Computed properties of KLiHgS2 (I-4m2)

This crystal was derived from KLiZnS2 (I-4m2) by replacing Zn by Hg.

Method
The geometry is from HSE06 (VASP, 520 eV cutoff) under symmetry constraints. Values from r2SCAN (VASP) and the machine-learned potential PET-MAD-S 1.6 follow a separate relaxation.

Computing times, on virtual CPUs of a shared AMD EPYC server
Method | k-points | One run
HSE06 (VASP) | 4×4×4 | 5.6 min on 2 CPUs
r2SCAN (VASP) | 7×7×7 | 3.3 min on 1 CPU
r2SCAN+rVV10 (VASP) | 7×7×7 | 6.2 min on 1 CPU
TASK (VASP) | 7×7×7 | 18 min on 1 CPU
B1WC (VASP) | 4×4×4 | 2.1 min on 4 CPUs
PET-MAD-S 1.6 | n/a | under 1 s on 1 CPU
One run is the wall time to compute the 5-atom cell from scratch, at fixed geometry with those k-points, plus any analysis of its bands, orbitals and charges, which differs between methods. Semilocal runs correct the energies, forces and stresses of HSE06 (VASP) for a coarse k-mesh, and a single run's time leaves them out.

Spin-orbit coupling is left out of the properties listed below, though the crystal holds Hg. The formation energy's elemental references include the S8 molecule. The HSE06 k-mesh is coarse, which can put its gap about 0.05 eV off.

Properties
Band gap (eV): HSE06 gives 2.01, r2SCAN gives 1.44
Formation energy (eV/atom): HSE06 gives −0.929, r2SCAN gives −1.002, PET-MAD-S 1.6 gives −1.022
Volume per atom (Å³): HSE06 gives 23.61, r2SCAN gives 23.34, PET-MAD-S 1.6 gives 23.39
Bulk modulus (GPa): PET-MAD-S 1.6 gives 27
Harmonic-mean electron mass (m_e): r2SCAN gives 0.228
Harmonic-mean hole mass (m_e): r2SCAN gives 0.50

In HSE06 the gap is direct; the valence edge is mainly S p; the conduction edge is mainly Hg s, S s and S p. TASK in the program VASP disagrees on the harmonic-mean electron mass, giving 0.359 m_e. Local-orbital LDA in the program SIESTA disagrees on the volume per atom, giving 21.23 Å³.

Stability
At 0 K, PBEsol in the program Quantum ESPRESSO finds no imaginary vibration at the zone centre.

Structure
The crystal is tetragonal (I-4m2). Its primitive cell in extended XYZ format, in Å:
5
Lattice="-4.1609 0 0 0 4.1609 0 2.0804 -2.0804 -6.8196" pbc="T T T"
Li 0 2.08 -3.41
S -2.08 2.08 -1.915
S 0 0 -4.905
K 0 0 0
Hg -2.08 0 -3.41